Trigonal HfSi5C6 from first principles

HfSi5C6 was built from SnSi5C6 (P3m1; itself made from SiC by substitution) by replacing Sn by Hf.

Structure relaxed by PBEsol in the program VASP. Also run on that structure: the hybrid HSE06@PBE (GPAW). Relaxed separately: the machine-learned potential SevenNet-l3i5+D3(BJ).

Computing times, on virtual CPUs of a shared server
Method | k-points | One run
PBEsol (VASP) | 10×10×2 | not given
r2SCAN (VASP) | 10×10×2 | not given
HSE06@PBE (GPAW) | 6×6×1 | 74 s on 2 CPUs
SevenNet-l3i5+D3(BJ) | n/a | 1 s on 1 CPU
One run is the wall time to compute the 12-atom cell from scratch, at fixed geometry with those k-points, plus any analysis of its bands, orbitals and charges, which differs between methods.

A machine-learned potential finds that this structure, once disturbed, distorts and gains at least 58 meV per atom. The formation energy's elemental references include diamond-cubic C.

data_HfSi5C6
_symmetry_space_group_name_H-M 'P3m1'
_symmetry_Int_Tables_number 156
_cell_length_a 3.141
_cell_length_b 3.141
_cell_length_c 15.704
_cell_angle_alpha 90
_cell_angle_beta 90
_cell_angle_gamma 120
loop_
_atom_site_label
_atom_site_fract_x
_atom_site_fract_y
_atom_site_fract_z
C1 0.3333 0.6667 0.1148
C2 0.3333 0.6667 0.636
C3 0.6667 0.3333 0.2728
C4 0 0 0.795
C5 0 0 0.4762
C6 0.6667 0.3333 0.9546
Si1 0.6667 0.3333 0.1537
Si2 0 0 0.674
Si3 0.6667 0.3333 0.8337
Si4 0.3333 0.6667 0.514
Si5 0.3333 0.6667 0.9937
Hf1 0 0 0.3352

Method | Band gap (eV) | Formation energy (eV/atom) | Volume per atom (Å³) | Bulk modulus (GPa)
PBEsol | 1.05 | −0.159 | 11.18 | n/a
HSE06@PBE | 1.96 | n/a | n/a | n/a
SevenNet-l3i5+D3(BJ) | n/a | −0.197 | 11.14 | 195

In PBEsol the gap is indirect; the valence edge is mainly C p; the conduction edge is mainly Hf d. The tight-binding model GFN1-xTB disagrees on the volume per atom, giving 12.10 Å³.

At 0 K, SevenNet-l3i5+D3(BJ) finds no imaginary vibration in a supercell of 48 atoms.